Computed properties of CuAu2TeS3I (Cm)

CuAu2TeS3I was built from Cu3TeS3Cl (R3m) by replacing 66.7% of the Cu by Ag in an ordered pattern, then replacing Cl by I, then replacing Ag by Au.

Structure relaxed by PBE in the program VASP. Also run on that structure: the hybrid PBE0 (PySCF).

Computing times, on virtual CPUs of a shared server
Method | k-points | One run
PBE (VASP) | 4×4×4 | not given
rSCAN (GPAW) | 4×4×4 | 5 min on 2 CPUs
PBE0 (PySCF) | 2×2×2 | not given
One run is the wall time to compute the 8-atom cell from scratch, at fixed geometry with those k-points, plus any analysis of its bands, orbitals and charges, which differs between methods.

An atom moved by 0.9 Å as the cell relaxed, so its bonds may not be those that it was built with. The cell's proportions changed by 22% as it relaxed. The PBE0 k-mesh misses a band edge, which was reached by a step of 0.16 eV along the PBE bands. Spin-orbit coupling is left out of the properties listed below, though the crystal holds I and Te. The formation energy's elemental references include the I2 molecule and the S8 molecule.

The crystal is monoclinic (Cm). Its primitive cell in JSON:
{"lattice_angstrom": [[3.7341, 2.431, 4.4965], [-3.7341, 2.431, 4.4965], [0.0, -4.5368, 4.3121]], "species": ["S", "S", "S", "I", "Au", "Au", "Cu", "Te"], "fractional": [[0.0234, 0.0234, 0.5948], [0.4903, 0.0106, 0.9719], [0.0106, 0.4903, 0.9719], [0.3852, 0.3852, 0.3832], [0.2904, 0.862, 0.2987], [0.862, 0.2904, 0.2987], [0.2055, 0.2055, 0.7729], [0.76, 0.76, 0.7352]]}

At 0 K, PBE finds no imaginary vibration at the zone centre.

Band gap (eV): PBE gives 0.57, PBE0 gives 1.74
Formation energy (eV/atom): PBE gives −0.005
Volume per atom (Å³): PBE gives 28.83
Highest TO phonon at Γ (cm⁻¹): PBE gives 334

In PBE the gap is indirect. Local-orbital PBE+D3 in the program CP2K has no result, as its relaxation didn't settle in 14 steps. The machine-learned potential PET-MAD-S 1.6 has no result, as it relaxes the crystal to another structure.